Relaxed structures: Au7Ag

A uniaxial stress strained Au7Ag along [001]. Positive strain is tensile. The atoms and the rest of the lattice relaxed, so that the only stress is the imposed one.

Au7Ag (Pmmm), relaxed in PBEsol (VASP):
{"group": "Pmmm", "cell": {"a": 2.893, "b": 5.79, "c": 8.09}, "sites": [["Ag", "1d", 0.5, 0, 0.5], ["Au", "1b", 0.5, 0, 0], ["Au", "1f", 0.5, 0.5, 0], ["Au", "1h", 0.5, 0.5, 0.5], ["Au", "4u", 0, 0.2491, 0.2509]]}

Au7Ag (Pmmm), -0.75% uniaxial strain along [001], relaxed in PBEsol (VASP):
{"group": "Pmmm", "cell": {"a": 2.903, "b": 5.808, "c": 8.033}, "sites": [["Ag", "1d", 0.5, 0, 0.5], ["Au", "1b", 0.5, 0, 0], ["Au", "1f", 0.5, 0.5, 0], ["Au", "1h", 0.5, 0.5, 0.5], ["Au", "4u", 0, 0.2491, 0.2509]]}

Au7Ag (Pmmm), +0.75% uniaxial strain along [001], relaxed in PBEsol (VASP):
{"group": "Pmmm", "cell": {"a": 2.881, "b": 5.771, "c": 8.155}, "sites": [["Ag", "1d", 0.5, 0, 0.5], ["Au", "1b", 0.5, 0, 0], ["Au", "1f", 0.5, 0.5, 0], ["Au", "1h", 0.5, 0.5, 0.5], ["Au", "4u", 0, 0.2491, 0.2509]]}

Au7Ag (Pmmm), +1.5% uniaxial strain along [001], relaxed in PBEsol (VASP):
{"group": "Pmmm", "cell": {"a": 2.871, "b": 5.752, "c": 8.215}, "sites": [["Ag", "1d", 0.5, 0, 0.5], ["Au", "1b", 0.5, 0, 0], ["Au", "1f", 0.5, 0.5, 0], ["Au", "1h", 0.5, 0.5, 0.5], ["Au", "4u", 0, 0.2491, 0.251]]}

Au7Ag (Pmmm), +1.5% uniaxial strain along [001], other dimensions held, relaxed in PBEsol (VASP):
{"group": "Pmmm", "cell": {"a": 2.892, "b": 5.789, "c": 8.215}, "sites": [["Ag", "1d", 0.5, 0, 0.5], ["Au", "1b", 0.5, 0, 0], ["Au", "1f", 0.5, 0.5, 0], ["Au", "1h", 0.5, 0.5, 0.5], ["Au", "4u", 0, 0.2492, 0.2508]]}
